Relaxed structures: HfSSe

A uniaxial stress strained HfSSe along [0001]. Positive strain is tensile. The atoms and the rest of the lattice relaxed, so that the only stress is the imposed one.

HfSSe (P3m1), +1.5% uniaxial strain along [0001], relaxed in PBE+D3(BJ) (VASP):
{"group": "P3m1", "cell": {"a": 3.653, "c": 6.014}, "sites": [["Hf", "1b", "1/3", "2/3", 0.9872], ["S", "1a", 0, 0, 0.7534], ["Se", "1c", "2/3", "1/3", 0.2594]]}

HfSSe (P3m1), +3% uniaxial strain along [0001], relaxed in PBE+D3(BJ) (VASP):
{"group": "P3m1", "cell": {"a": 3.651, "c": 6.103}, "sites": [["Hf", "1b", "1/3", "2/3", 0.9874], ["S", "1a", 0, 0, 0.7565], ["Se", "1c", "2/3", "1/3", 0.2562]]}

HfSSe (P3m1), +4.5% uniaxial strain along [0001], relaxed in PBE+D3(BJ) (VASP):
{"group": "P3m1", "cell": {"a": 3.65, "c": 6.192}, "sites": [["Hf", "1b", "1/3", "2/3", 0.9875], ["S", "1a", 0, 0, 0.7596], ["Se", "1c", "2/3", "1/3", 0.2529]]}

HfSSe (P3m1), +4.5% uniaxial strain along [0001], other dimensions held, relaxed in PBE+D3(BJ) (VASP):
{"group": "P3m1", "cell": {"a": 3.655, "c": 6.192}, "sites": [["Hf", "1b", "1/3", "2/3", 0.9875], ["S", "1a", 0, 0, 0.76], ["Se", "1c", "2/3", "1/3", 0.2525]]}
